Relaxed structures: TiSn3S4Se4

A uniaxial stress strained TiSn3S4Se4 along [100]. Positive strain is tensile. Indices refer to the conventional cell of the ordered crystal (Cm). The atoms and the rest of the lattice relaxed, so that the only stress is the imposed one.

TiSn3S4Se4 (Cm), -3% uniaxial strain along [100], relaxed in r2SCAN (VASP):
{"group": "Cm", "cell": {"a": 12.266, "b": 7.667, "c": 7.397, "beta": 122.61}, "sites": [["S", "2a", 0.3651, 0.5, 0.5962], ["S", "2a", 0.3943, 0, 0.1502], ["S", "4b", 0.1243, 0.2702, 0.6157], ["Se", "2a", 0.3648, 0, 0.6237], ["Se", "2a", 0.383, 0.5, 0.1197], ["Se", "4b", 0.1188, 0.2552, 0.1327], ["Sn", "2a", 0.1223, 0.5, 0.8757], ["Sn", "4b", 0.3753, 0.2455, 0.3688], ["Ti", "2a", 0.1337, 0.5, 0.4002]]}

TiSn3S4Se4 (Cm), -3% uniaxial strain along [100], relaxed in PBEsol (VASP):
{"group": "Cm", "cell": {"a": 12.064, "b": 7.609, "c": 7.312, "beta": 122.11}, "sites": [["S", "2a", 0.3669, 0.5, 0.5962], ["S", "2a", 0.3976, 0, 0.144], ["S", "4b", 0.1272, 0.2692, 0.6197], ["Se", "2a", 0.3588, 0, 0.6198], ["Se", "2a", 0.3834, 0.5, 0.1102], ["Se", "4b", 0.1163, 0.2512, 0.1375], ["Sn", "2a", 0.1183, 0.5, 0.8772], ["Sn", "4b", 0.3759, 0.2448, 0.3652], ["Ti", "2a", 0.1363, 0.5, 0.4078]]}

TiSn3S4Se4 (Cm), -1.5% uniaxial strain along [100], relaxed in r2SCAN (VASP):
{"group": "Cm", "cell": {"a": 12.455, "b": 7.614, "c": 7.397, "beta": 122.79}, "sites": [["S", "2a", 0.3633, 0.5, 0.5961], ["S", "2a", 0.396, 0, 0.1508], ["S", "4b", 0.1222, 0.2684, 0.6139], ["Se", "2a", 0.3675, 0, 0.6263], ["Se", "2a", 0.3811, 0.5, 0.118], ["Se", "4b", 0.1204, 0.2539, 0.1336], ["Sn", "2a", 0.1226, 0.5, 0.8756], ["Sn", "4b", 0.3745, 0.2449, 0.3674], ["Ti", "2a", 0.1351, 0.5, 0.4032]]}

TiSn3S4Se4 (Cm), -1.5% uniaxial strain along [100], relaxed in PBEsol (VASP):
{"group": "Cm", "cell": {"a": 12.251, "b": 7.555, "c": 7.306, "beta": 122.23}, "sites": [["S", "2a", 0.3653, 0.5, 0.5978], ["S", "2a", 0.3994, 0, 0.1457], ["S", "4b", 0.1243, 0.2663, 0.616], ["Se", "2a", 0.3627, 0, 0.6248], ["Se", "2a", 0.3816, 0.5, 0.1094], ["Se", "4b", 0.1178, 0.2508, 0.1374], ["Sn", "2a", 0.1196, 0.5, 0.8764], ["Sn", "4b", 0.3744, 0.2439, 0.3636], ["Ti", "2a", 0.1385, 0.5, 0.4117]]}

TiSn3S4Se4 (Cm), +1.5% uniaxial strain along [100], relaxed in r2SCAN (VASP):
{"group": "Cm", "cell": {"a": 12.834, "b": 7.531, "c": 7.395, "beta": 123.19}, "sites": [["S", "2a", 0.3599, 0.5, 0.5956], ["S", "2a", 0.3985, 0, 0.152], ["S", "4b", 0.1186, 0.2654, 0.6107], ["Se", "2a", 0.3729, 0, 0.6313], ["Se", "2a", 0.3773, 0.5, 0.1148], ["Se", "4b", 0.1238, 0.2519, 0.1353], ["Sn", "2a", 0.1233, 0.5, 0.8752], ["Sn", "4b", 0.3732, 0.2442, 0.3654], ["Ti", "2a", 0.1371, 0.5, 0.4083]]}

TiSn3S4Se4 (Cm), +1.5% uniaxial strain along [100], relaxed in PBEsol (VASP):
{"group": "Cm", "cell": {"a": 12.625, "b": 7.47, "c": 7.298, "beta": 122.64}, "sites": [["S", "2a", 0.3615, 0.5, 0.5985], ["S", "2a", 0.4019, 0, 0.1481], ["S", "4b", 0.1198, 0.2623, 0.6111], ["Se", "2a", 0.3696, 0, 0.6321], ["Se", "2a", 0.378, 0.5, 0.1074], ["Se", "4b", 0.1213, 0.2494, 0.138], ["Sn", "2a", 0.1216, 0.5, 0.8757], ["Sn", "4b", 0.3725, 0.2432, 0.3619], ["Ti", "2a", 0.1402, 0.5, 0.4163]]}

TiSn3S4Se4 (Cm), +3% uniaxial strain along [100], relaxed in r2SCAN (VASP):
{"group": "Cm", "cell": {"a": 13.024, "b": 7.498, "c": 7.397, "beta": 123.43}, "sites": [["S", "2a", 0.1006, 0.5, 0.8476], ["S", "2a", 0.1416, 0, 0.4048], ["S", "4b", 0.383, 0.2355, 0.3907], ["Se", "2a", 0.1245, 0, 0.8865], ["Se", "2a", 0.1246, 0.5, 0.3666], ["Se", "4b", 0.3747, 0.2489, 0.8639], ["Sn", "2a", 0.3765, 0, 0.1251], ["Sn", "4b", 0.1275, 0.2561, 0.6356], ["Ti", "2a", 0.3619, 0, 0.5893]]}

TiSn3S4Se4 (Cm), +3% uniaxial strain along [100], relaxed in PBEsol (VASP):
{"group": "Cm", "cell": {"a": 12.811, "b": 7.427, "c": 7.3, "beta": 122.91}, "sites": [["S", "2a", 0.3594, 0.5, 0.599], ["S", "2a", 0.4027, 0, 0.1497], ["S", "4b", 0.1181, 0.2602, 0.6086], ["Se", "2a", 0.3731, 0, 0.636], ["Se", "2a", 0.3773, 0.5, 0.1077], ["Se", "4b", 0.1226, 0.2492, 0.1373], ["Sn", "2a", 0.1231, 0.5, 0.8747], ["Sn", "4b", 0.3714, 0.2432, 0.3615], ["Ti", "2a", 0.1403, 0.5, 0.4183]]}

TiSn3S4Se4 (Cm), +3% uniaxial strain along [100], other dimensions held, relaxed in r2SCAN (VASP):
{"group": "Cm", "cell": {"a": 13.024, "b": 7.569, "c": 7.461, "beta": 123.75}, "sites": [["S", "2a", 0.3587, 0.5, 0.5932], ["S", "2a", 0.3986, 0, 0.1538], ["S", "4b", 0.1175, 0.2672, 0.6098], ["Se", "2a", 0.3748, 0, 0.6303], ["Se", "2a", 0.3762, 0.5, 0.1169], ["Se", "4b", 0.1247, 0.2536, 0.1356], ["Sn", "2a", 0.1236, 0.5, 0.8753], ["Sn", "4b", 0.3726, 0.2434, 0.3643], ["Ti", "2a", 0.1384, 0.5, 0.4111]]}

TiSn3S4Se4 (Cm), +3% uniaxial strain along [100], other dimensions held, relaxed in PBEsol (VASP):
{"group": "Cm", "cell": {"a": 12.811, "b": 7.509, "c": 7.363, "beta": 123.14}, "sites": [["S", "2a", 0.3599, 0.5, 0.5959], ["S", "2a", 0.4022, 0, 0.1513], ["S", "4b", 0.1184, 0.2639, 0.6093], ["Se", "2a", 0.3722, 0, 0.6318], ["Se", "2a", 0.3772, 0.5, 0.1103], ["Se", "4b", 0.1223, 0.2518, 0.1378], ["Sn", "2a", 0.1227, 0.5, 0.8756], ["Sn", "4b", 0.3717, 0.2428, 0.3611], ["Ti", "2a", 0.141, 0.5, 0.4186]]}
